Relaxed structures: Fe2Ga2O5

In Fe2Ga2O5, the spins of the Fe atoms were started parallel, alternating in sign from one plane of Fe to the next, or absent. The atoms, the lattice and the sizes of the moments relaxed in each state.

Fe2Ga2O5 (P-3m1), spins ferromagnetic, relaxed in r2SCAN+rVV10:
{"group": "P-3m1", "cell": {"a": 3.116, "c": 11.605}, "sites": [["Fe", "2d", "1/3", "2/3", 0.1005], ["Ga", "2d", "1/3", "2/3", 0.6493], ["O", "1a", 0, 0, 0], ["O", "2d", "1/3", "2/3", 0.4007], ["O", "2d", "1/3", "2/3", 0.8056]]}

Fe2Ga2O5 (P-3m1), spins ferromagnetic, relaxed in rVV10:
{"group": "P-3m1", "cell": {"a": 3.168, "c": 11.818}, "sites": [["Fe", "2d", "1/3", "2/3", 0.0982], ["Ga", "2d", "1/3", "2/3", 0.6508], ["O", "1a", 0, 0, 0], ["O", "2d", "1/3", "2/3", 0.4], ["O", "2d", "1/3", "2/3", 0.8076]]}

Fe2Ga2O5 (started in P-3m1), spins alternating (11-20) planes, relaxed in r2SCAN+rVV10:
{"group": "C2/m", "cell": {"a": 5.439, "b": 3.136, "c": 11.497, "beta": 90.56}, "sites": [["Fe", "4i", 0.1515, 0.5, 0.103], ["Ga", "4i", 0.1698, 0.5, 0.648], ["O", "2a", 0, 0, 0], ["O", "4i", 0.1643, 0.5, 0.4006], ["O", "4i", 0.1751, 0.5, 0.8065]]}

Fe2Ga2O5 (started in P-3m1), spins alternating (11-20) planes, relaxed in rVV10:
{"group": "C2/m", "cell": {"a": 5.566, "b": 3.2, "c": 11.67, "beta": 92.43}, "sites": [["Fe", "4i", 0.113, 0.5, 0.1014], ["Ga", "4i", 0.1797, 0.5, 0.6491], ["O", "2a", 0, 0, 0], ["O", "4i", 0.1573, 0.5, 0.399], ["O", "4i", 0.1977, 0.5, 0.8098]]}

Fe2Ga2O5 (P-3m1), no spin, relaxed in r2SCAN+rVV10:
{"group": "P-3m1", "cell": {"a": 3.036, "c": 11.493}, "sites": [["Fe", "2d", "1/3", "2/3", 0.0978], ["Ga", "2d", "1/3", "2/3", 0.6615], ["O", "1a", 0, 0, 0], ["O", "2d", "1/3", "2/3", 0.3943], ["O", "2d", "1/3", "2/3", 0.8204]]}

Fe2Ga2O5 (P-3m1), no spin, relaxed in rVV10:
{"group": "P-3m1", "cell": {"a": 3.103, "c": 11.676}, "sites": [["Fe", "2d", "1/3", "2/3", 0.0978], ["Ga", "2d", "1/3", "2/3", 0.6626], ["O", "1a", 0, 0, 0], ["O", "2d", "1/3", "2/3", 0.3916], ["O", "2d", "1/3", "2/3", 0.8252]]}
